Relaxed structures: Sn7Se2Te5

Shear strain was applied to Sn7Se2Te5 between [100] and [010]. The strain is the decrease of the right angle between them, in hundredths of a radian. Indices refer to the conventional cell of the ordered crystal (C2/m). On the cubic axes of the simpler crystal in which Se and Te aren't told apart, [010] is of the type <110> and [100] is of the type <332>. Only the atoms relaxed in the strained cells.

Sn7Se2Te5 (C2/m), relaxed in r2SCAN (our DFT code):
{"group": "C2/m", "cell": {"a": 14.781, "b": 4.433, "c": 13.281, "beta": 96.33}, "sites": [["Se", "4i", 0.07, 0, 0.2926], ["Sn", "2c", 0, 0, 0.5], ["Sn", "4i", 0.0611, 0.5, 0.78], ["Sn", "4i", 0.1447, 0, 0.0744], ["Sn", "4i", 0.2035, 0.5, 0.3547], ["Te", "2b", 0, 0.5, 0], ["Te", "4i", 0.1478, 0.5, 0.5732], ["Te", "4i", 0.2065, 0, 0.8591]]}

Sn7Se2Te5 (C2/m), relaxed in LDA (CP2K):
{"group": "C2/m", "cell": {"a": 14.444, "b": 4.354, "c": 13.021, "beta": 96.11}, "sites": [["Se", "4i", 0.071, 0, 0.2908], ["Sn", "2c", 0, 0, 0.5], ["Sn", "4i", 0.0616, 0.5, 0.7798], ["Sn", "4i", 0.1434, 0, 0.0782], ["Sn", "4i", 0.2052, 0.5, 0.3526], ["Te", "2b", 0, 0.5, 0], ["Te", "4i", 0.1474, 0.5, 0.5733], ["Te", "4i", 0.2068, 0, 0.8586]]}

Sn7Se2Te5 (C2/m), +1.5% shear strain between [100] and [010], relaxed in r2SCAN (our DFT code):
{"group": "P-1", "cell": {"a": 4.434, "b": 7.684, "c": 13.281, "alpha": 96.07, "beta": 90.09, "gamma": 105.91}, "sites": [["Se", "2i", 0.0698, 0.1401, 0.2926], ["Sn", "1b", 0, 0, 0.5], ["Sn", "2i", 0.1441, 0.2895, 0.0743], ["Sn", "2i", 0.2954, 0.593, 0.6453], ["Sn", "2i", 0.4365, 0.8778, 0.2199], ["Te", "1d", 0.5, 0, 0], ["Te", "2i", 0.2071, 0.413, 0.8591], ["Te", "2i", 0.3525, 0.7045, 0.4268]]}

Sn7Se2Te5 (C2/m), +1.5% shear strain between [100] and [010], relaxed in PBEsol (our DFT code):
{"group": "P-1", "cell": {"a": 4.382, "b": 7.561, "c": 13.106, "alpha": 95.89, "beta": 90.09, "gamma": 105.98}, "sites": [["Se", "2i", 0.0708, 0.142, 0.2909], ["Sn", "1b", 0, 0, 0.5], ["Sn", "2i", 0.1427, 0.2868, 0.0786], ["Sn", "2i", 0.2936, 0.5893, 0.6477], ["Sn", "2i", 0.4369, 0.8771, 0.2203], ["Te", "1d", 0.5, 0, 0], ["Te", "2i", 0.2071, 0.4129, 0.8588], ["Te", "2i", 0.3525, 0.7047, 0.4267]]}

Sn7Se2Te5 (C2/m), +1.5% shear strain between [100] and [010], relaxed in LDA (CP2K):
{"group": "P-1", "cell": {"a": 4.355, "b": 7.511, "c": 13.021, "alpha": 95.86, "beta": 90.09, "gamma": 105.99}, "sites": [["Se", "2i", 0.0708, 0.1421, 0.2908], ["Sn", "1b", 0, 0, 0.5], ["Sn", "2i", 0.1427, 0.2867, 0.0783], ["Sn", "2i", 0.2939, 0.5896, 0.6475], ["Sn", "2i", 0.4369, 0.8769, 0.2202], ["Te", "1d", 0.5, 0, 0], ["Te", "2i", 0.2074, 0.4135, 0.8586], ["Te", "2i", 0.3527, 0.7051, 0.4266]]}

Sn7Se2Te5 (C2/m), +3% shear strain between [100] and [010], relaxed in r2SCAN (our DFT code):
{"group": "P-1", "cell": {"a": 4.434, "b": 7.653, "c": 13.281, "alpha": 96.07, "beta": 90.19, "gamma": 105.11}, "sites": [["Se", "2i", 0.0696, 0.1401, 0.2926], ["Sn", "1b", 0, 0, 0.5], ["Sn", "2i", 0.1432, 0.2894, 0.0743], ["Sn", "2i", 0.2943, 0.593, 0.6453], ["Sn", "2i", 0.4337, 0.8776, 0.2199], ["Te", "1d", 0.5, 0, 0], ["Te", "2i", 0.2076, 0.4129, 0.8591], ["Te", "2i", 0.3526, 0.7046, 0.4268]]}

Sn7Se2Te5 (C2/m), +3% shear strain between [100] and [010], relaxed in PBEsol (our DFT code):
{"group": "P-1", "cell": {"a": 4.383, "b": 7.53, "c": 13.106, "alpha": 95.88, "beta": 90.18, "gamma": 105.19}, "sites": [["Se", "2i", 0.0705, 0.142, 0.291], ["Sn", "1b", 0, 0, 0.5], ["Sn", "2i", 0.142, 0.2868, 0.0786], ["Sn", "2i", 0.2927, 0.5892, 0.6477], ["Sn", "2i", 0.4352, 0.8771, 0.2203], ["Te", "1d", 0.5, 0, 0], ["Te", "2i", 0.2078, 0.4129, 0.8588], ["Te", "2i", 0.3527, 0.7047, 0.4266]]}

Sn7Se2Te5 (C2/m), +3% shear strain between [100] and [010], relaxed in LDA (CP2K):
{"group": "P-1", "cell": {"a": 4.355, "b": 7.48, "c": 13.021, "alpha": 95.86, "beta": 90.18, "gamma": 105.2}, "sites": [["Se", "2i", 0.0706, 0.142, 0.2908], ["Sn", "1b", 0, 0, 0.5], ["Sn", "2i", 0.1421, 0.2866, 0.0783], ["Sn", "2i", 0.2931, 0.5896, 0.6475], ["Sn", "2i", 0.4353, 0.8768, 0.2202], ["Te", "1d", 0.5, 0, 0], ["Te", "2i", 0.2079, 0.4135, 0.8587], ["Te", "2i", 0.3529, 0.7051, 0.4266]]}

Sn7Se2Te5 (C2/m), +4.5% shear strain between [100] and [010], relaxed in r2SCAN (our DFT code):
{"group": "P-1", "cell": {"a": 4.435, "b": 7.622, "c": 13.281, "alpha": 96.07, "beta": 90.28, "gamma": 104.32}, "sites": [["Se", "2i", 0.0698, 0.1404, 0.2924], ["Sn", "1b", 0, 0, 0.5], ["Sn", "2i", 0.1419, 0.2888, 0.0745], ["Sn", "2i", 0.2925, 0.5924, 0.6455], ["Sn", "2i", 0.4298, 0.8767, 0.2199], ["Te", "1d", 0.5, 0, 0], ["Te", "2i", 0.2085, 0.4132, 0.8591], ["Te", "2i", 0.353, 0.7048, 0.4269]]}

Sn7Se2Te5 (C2/m), +4.5% shear strain between [100] and [010], relaxed in PBEsol (our DFT code):
{"group": "P-1", "cell": {"a": 4.383, "b": 7.499, "c": 13.106, "alpha": 95.88, "beta": 90.28, "gamma": 104.4}, "sites": [["Se", "2i", 0.0702, 0.1419, 0.291], ["Sn", "1b", 0, 0, 0.5], ["Sn", "2i", 0.1412, 0.2866, 0.0787], ["Sn", "2i", 0.2918, 0.5892, 0.6478], ["Sn", "2i", 0.4334, 0.877, 0.2203], ["Te", "1d", 0.5, 0, 0], ["Te", "2i", 0.2084, 0.4128, 0.8589], ["Te", "2i", 0.3528, 0.7047, 0.4267]]}

Sn7Se2Te5 (C2/m), +4.5% shear strain between [100] and [010], relaxed in LDA (CP2K):
{"group": "P-1", "cell": {"a": 4.356, "b": 7.449, "c": 13.021, "alpha": 95.86, "beta": 90.28, "gamma": 104.4}, "sites": [["Se", "2i", 0.0703, 0.142, 0.2909], ["Sn", "1b", 0, 0, 0.5], ["Sn", "2i", 0.1414, 0.2866, 0.0784], ["Sn", "2i", 0.2923, 0.5895, 0.6475], ["Sn", "2i", 0.4338, 0.8767, 0.2202], ["Te", "1d", 0.5, 0, 0], ["Te", "2i", 0.2084, 0.4134, 0.8587], ["Te", "2i", 0.353, 0.7051, 0.4266]]}
